Computed properties of La2YAlO6 (I4/m)

This crystal was modelled from La2LuAlO6 (I4/m; itself made from LaAlO3 by substitution) by replacing Lu by Sc, then replacing Sc by Y.

r2SCAN: meta-GGA DFT (VASP), gave the structure
HSE06: hybrid DFT (VASP), at the r2SCAN geometry
PBEsol: plane-wave DFT (Quantum ESPRESSO), relaxed for itself

Computing times, on virtual CPUs of a shared Intel Xeon server
Method | k-points | One run
r2SCAN (VASP) | 9×9×9 | not given
PBEsol (Quantum ESPRESSO) | 9×9×9 | 3.2 min on 8 CPUs
HSE06 (VASP) | 5×5×5 | not given
RPA@r2SCAN (VASP) | n/a | not given
HSE06+BSE (VASP) | 6×6×6 | not given
One run is the wall time to compute the 10-atom cell from scratch, at fixed geometry with those k-points, plus any analysis of its bands, orbitals and charges, which differs between methods. The time of a method with +BSE in its name includes its semilocal bands and screening, but not the run whose gap it borrows. The RPA's time for a cell covers about twenty starts of its program, on the primitive cell and several k-meshes, which count as one run.

A machine-learned potential finds that this structure, once disturbed, distorts and gains at least 42 meV per atom.

Band gap (eV): r2SCAN gives 3.83, HSE06 gives 4.77, PBEsol gives 3.36
Formation energy (eV/atom): r2SCAN gives −3.658, PBEsol gives −3.392
Volume per atom (Å³): r2SCAN gives 12.95, PBEsol gives 12.79
Harmonic-mean electron mass (m_e): r2SCAN gives 0.769

In r2SCAN the valence edge is mainly O p; the conduction edge is mainly La d. r2SCAN in the program GPAW has no result, as it didn't converge within the allowed steps. Excitons were added by the Bethe-Salpeter equation (HSE06+BSE, in VASP), on r2SCAN bands moved rigidly to the gap of HSE06. The equation's k-mesh and limited bands can put its refractive index 5% off, or 10% near the absorption edge. HSE06's gap is often 1 to 3 eV too narrow in a wide-gap crystal, and about 1 eV in a thin film, which puts the excitons too low by as much, and an index up to 15% too high. In HSE06+BSE, the mean refractive index at 589 nm is 2.11.

At 0 K, the machine-learned potential MACE-MPA-0 finds it unstable, with imaginary vibration at the zone centre (down to 150i cm⁻¹). The RPA's numerical error is about 5 meV per atom in a crystal with a clear gap and 15 in one without, or at times three times that, so it doesn't resolve smaller differences. In RPA@r2SCAN (VASP), at the r2SCAN geometry, this crystal's formation energy from the elements is −3.592 eV/atom.

data_La2YAlO6
_symmetry_space_group_name_H-M 'I4/m'
_symmetry_Int_Tables_number 87
_cell_length_a 5.67
_cell_length_b 5.67
_cell_length_c 8.055
_cell_angle_alpha 90
_cell_angle_beta 90
_cell_angle_gamma 90
loop_
_atom_site_label
_atom_site_fract_x
_atom_site_fract_y
_atom_site_fract_z
O1 0.1998 0.3363 0
O2 0 0 0.2683
Al1 0 0 0.5
La1 0 0.5 0.25
Y1 0 0 0

La has 8 O at 2.49 to 2.84 Å; Y has 6 O at 2.16 to 2.22 Å; Al has 6 O at 1.87 to 1.94 Å.